CuAlTiSe4 (I-4)

CuAlTiSe4 was derived from AgAlSnSe4 (I-4) by replacing Sn by Ti, then replacing Ag by Cu.

VASP relaxed the cell in HSE06, with PBE PAW potentials (Al, Ti_sv, Cu, Se), a 520 eV cutoff, Gaussian smearing of 0.02 eV, 25% exact exchange screened at 0.2 1/Å, and energies, forces and stresses corrected to twice the k-points along each axis by r2SCAN's change. A copy was also relaxed with r2SCAN (VASP) and the machine-learned potential SevenNet-l3i5+D3(BJ).

Computing times, on virtual CPUs of a shared AMD EPYC server
Method | k-points | One run
HSE06 (VASP) | 2×2×2 | 7 min on 1 CPU
r2SCAN (VASP) | 6×6×6 | 3.4 min on 4 CPUs
SCAN (VASP) | 6×6×6 | 3.3 min on 4 CPUs
CAM-B3LYP (VASP) | 3×3×3 | 7.6 min on 4 CPUs
SevenNet-l3i5+D3(BJ) | n/a | under 1 s on 1 CPU
One run is the wall time to compute the 7-atom cell from scratch, at fixed geometry with those k-points, plus any analysis of its bands, orbitals and charges, which differs between methods. Semilocal runs correct the energies, forces and stresses of HSE06 (VASP) for a coarse k-mesh, and a single run's time leaves them out.

Optical values are for the mean permittivity over polarisations, from direct transitions, broadened by 0.1 eV or more, and lack excitons, local fields and phonons. They have a k-mesh of their own (10×10×10), which can leave them a few per cent off. For HSE06 they come from its own bands, often on a coarser mesh. The onset of absorption is not the band gap. In tests on known crystals, it was typically 23% too low in PBEsol and 8% too low in r2SCAN, but 9% too high with the hybrid HSE06. In tests on transparent crystals, the index at 589 nm was typically 11% too high in PBEsol and 6% too high in r2SCAN, and 3 or 4% off with the hybrid HSE06. The HSE06 k-mesh is coarse, which can put its gap about 0.1 eV off.

Band gap (eV): HSE06 gives 1.94, r2SCAN gives 1.10
Formation energy (eV/atom): HSE06 gives −0.888, r2SCAN gives −0.886, SevenNet-l3i5+D3(BJ) gives −0.688
Volume per atom (Å³): HSE06 gives 24.40, r2SCAN gives 24.28, SevenNet-l3i5+D3(BJ) gives 23.04
Onset of strong absorption (10 per μm), in eV: HSE06 gives 2.46, r2SCAN gives 1.56
Reflectance at 589 nm (%): HSE06 gives 27.0, r2SCAN gives 35.1
Refractive index at 589 nm: HSE06 gives 3.17, r2SCAN gives 3.18

In HSE06 the gap is indirect; the conduction edge is mainly Ti d. CAM-B3LYP typically makes a semiconductor's gap 2.5 eV too wide. The hybrid CAM-B3LYP in the program VASP disagrees on the band gap, giving 4.74 eV.

At 0 K, PBEsol in the program VASP finds no imaginary vibration at the zone centre.

{"space_group": "I-4 (No. 82)", "abc_angstrom": [5.613, 5.613, 10.843], "angles": [90, 90, 90], "sites": [["Al", "2d", 0.5, 0, 0.25], ["Se", "8g", 0.2528, 0.2562, 0.1284], ["Cu", "2a", 0, 0, 0], ["Ti", "2b", 0, 0, 0.5]]}